Relaxed structures: Sn2SiGeO8

In Sn2SiGeO8, a fraction x of the Sn atoms was replaced by Hf. Every composition used one cell of 24 atoms with 4 of these sites, and the atoms and the lattice relaxed.

HfSn3Si2Ge2O16 (Pmm2), relaxed in PBEsol (VASP):
{"group": "Pmm2", "cell": {"a": 6.389, "b": 6.503, "c": 6.009}, "sites": [["Ge", "1a", 0, 0, 0.5024], ["Ge", "1d", 0.5, 0.5, 0.0004], ["Hf", "1b", 0, 0.5, 0.7463], ["O", "2e", 0.2842, 0, 0.0007], ["O", "2e", 0.2881, 0, 0.5011], ["O", "2f", 0.2124, 0.5, 0.9974], ["O", "2f", 0.218, 0.5, 0.5003], ["O", "2g", 0, 0.18, 0.2381], ["O", "2g", 0, 0.1809, 0.7662], ["O", "2h", 0.5, 0.3194, 0.2621], ["O", "2h", 0.5, 0.3201, 0.7363], ["Si", "1a", 0, 0, 0.9989], ["Si", "1d", 0.5, 0.5, 0.497], ["Sn", "1b", 0, 0.5, 0.249], ["Sn", "1c", 0.5, 0, 0.25], ["Sn", "1c", 0.5, 0, 0.7516]]}

Hf3SnSi2Ge2O16 (Pmm2), relaxed in PBEsol (VASP):
{"group": "Pmm2", "cell": {"a": 6.415, "b": 6.533, "c": 5.995}, "sites": [["Ge", "1a", 0, 0, 0.4993], ["Ge", "1d", 0.5, 0.5, 0.9975], ["Hf", "1b", 0, 0.5, 0.2503], ["Hf", "1b", 0, 0.5, 0.748], ["Hf", "1c", 0.5, 0, 0.754], ["O", "2e", 0.282, 0, 0.9995], ["O", "2e", 0.2869, 0, 0.5028], ["O", "2f", 0.2122, 0.5, 0.9989], ["O", "2f", 0.2172, 0.5, 0.4993], ["O", "2g", 0, 0.1813, 0.7659], ["O", "2g", 0, 0.1818, 0.236], ["O", "2h", 0.5, 0.3183, 0.7339], ["O", "2h", 0.5, 0.3193, 0.2616], ["Si", "1a", 0, 0, 0.0028], ["Si", "1d", 0.5, 0.5, 0.5011], ["Sn", "1c", 0.5, 0, 0.251]]}
